Tetragonal Hf3FeIr2 from first principles

Hf3FeIr2 was derived from Hf3FeCo2 (P4/mmm) by replacing Co by Ir.

How was it computed?
PBEsol: plane-wave DFT (VASP), gave the structure
PET-OMat-S: machine-learned potential, relaxed for itself
r2SCAN: meta-GGA DFT (Quantum ESPRESSO), at the PBEsol geometry

Computing times, on virtual CPUs of a shared Intel Xeon server
Method | k-points | One run
PBEsol (VASP) | 11×11×4 | not given
r2SCAN (Quantum ESPRESSO) | 11×11×4 | 17 min on 16 CPUs
MS0 (VASP) | 11×11×4 | not given
PET-OMat-S | n/a | under 1 s on 1 CPU
PBEsol+DMFT (w2dynamics) | 12×12×4 | not given
One run is the wall time to compute the 6-atom cell from scratch, at fixed geometry with those k-points, plus any analysis of its bands, orbitals and charges, which differs between methods. DMFT's k-points and times are for primitive cells, which can have fewer atoms, and one run covers its bands and all the iterations of its loop.

The density of states is a broadened average over interpolated bands, and can be 20% or more from the value at the Fermi level itself. Bulk Hf3FeIr2 was computed with parallel spins. At its relaxed geometry under PBEsol, the lower of two antiparallel starts ends about 50 meV per magnetic atom higher, and no other order was tried. A review of the runs doubts the spin moment per atom and density of states from r2SCAN (Quantum ESPRESSO), as the run may have ended in a false, metastable or unconverged electronic or spin state.

Where are the atoms?
{"space_group": "P4/mmm (No. 123)", "abc_angstrom": [3.244, 3.244, 9.355], "angles": [90, 90, 90], "sites": [["Fe", "1d", 0.5, 0.5, 0.5], ["Ir", "2h", 0.5, 0.5, 0.1682], ["Hf", "1a", 0, 0, 0], ["Hf", "2g", 0, 0, 0.3401]]}

What does the calculation predict?
Property | PBEsol | PET-OMat-S | r2SCAN
Formation energy (eV/atom) | −0.723 | −0.725 | n/a
Spin moment per atom (μB) | 0.13 | n/a | 0.05
Volume per atom (Å³) | 16.41 | 17.03 | n/a
Density of states at E_F (states/eV per atom) | 0.70 | n/a | 0.76

It has no band gap in PBEsol. Dynamical mean-field theory (PBEsol+DMFT in w2dynamics; U = 6.6 eV and J = 0.82 eV on Fe d) describes the paramagnet at 600 K. Such results depend on U and J. The paramagnet is a metal whose quasiparticles are damped, so its mass enhancement is rough. It has a mass enhancement of 1.6 and unscreened d moments of up to 0.8 μB.

What is known of its stability?
At 0 K, PET-OMat-S finds it unstable against strain.